Orthorhombic VFePd4 from first principles

This crystal was built from NbFePd4 (Cmmm) by replacing Nb by V.

Method
Structure relaxed by PBEsol in our DFT code. Relaxed separately: the machine-learned potential MACE-MPA-0.

Computing times, on virtual CPUs of a shared AMD EPYC server
Method | k-points | One run
PBEsol (our DFT code) | 8×8×3 | 1.9 min on 1 CPU
r2SCAN (VASP) | 8×8×3 | not given
MACE-MPA-0 | n/a | under 1 s on 1 CPU
PBEsol+DMFT (w2dynamics) | 10×10×10 | not given
One run is the wall time to compute the 12-atom cell from scratch, at fixed geometry with those k-points, plus any analysis of its bands, orbitals and charges, which differs between methods. DMFT's k-points and times are for primitive cells, which can have fewer atoms, and one run covers its bands and all the iterations of its loop.

Bulk VFePd4 was computed with one antiparallel order, which can lower its symmetry. At its relaxed geometry under PBEsol, the parallel order ends within 15 meV per magnetic atom, so the true order is left open.

Properties
Property | Method and value
Formation energy (eV/atom) | MACE-MPA-0 gives −0.206
Volume per atom (Å³) | MACE-MPA-0 gives 14.43
Bulk modulus (GPa) | MACE-MPA-0 gives 160

The hybrid HSE06 in our DFT code has no result, as its electronic state failed the program's own checks. Dynamical mean-field theory (PBEsol+DMFT in w2dynamics; U = 6.6 eV and J = 0.82 eV on Fe d; U = 5.1 eV and J = 0.7 eV on Pd d; U = 4.9 eV and J = 0.64 eV on V d) describes the paramagnet at 600 K. Such results depend on U and J. The paramagnet is a bad metal, in which d electrons of Fe scatter too strongly to form quasiparticles, so it has no mass enhancement. It has unscreened d moments of up to 2.3 μB.

Stability
At 0 K, MACE-MPA-0 finds no imaginary vibration in a supercell of 48 atoms.

Structure
data_VFePd4
_symmetry_space_group_name_H-M 'Cmmm'
_symmetry_Int_Tables_number 65
_cell_length_a 3.823
_cell_length_b 11.258
_cell_length_c 3.835
_cell_angle_alpha 90
_cell_angle_beta 90
_cell_angle_gamma 90
loop_
_atom_site_label
_atom_site_fract_x
_atom_site_fract_y
_atom_site_fract_z
Fe1 0 0.5 0.5
V1 0 0 0
Pd1 0 0.3433 0
Pd2 0 0.1589 0.5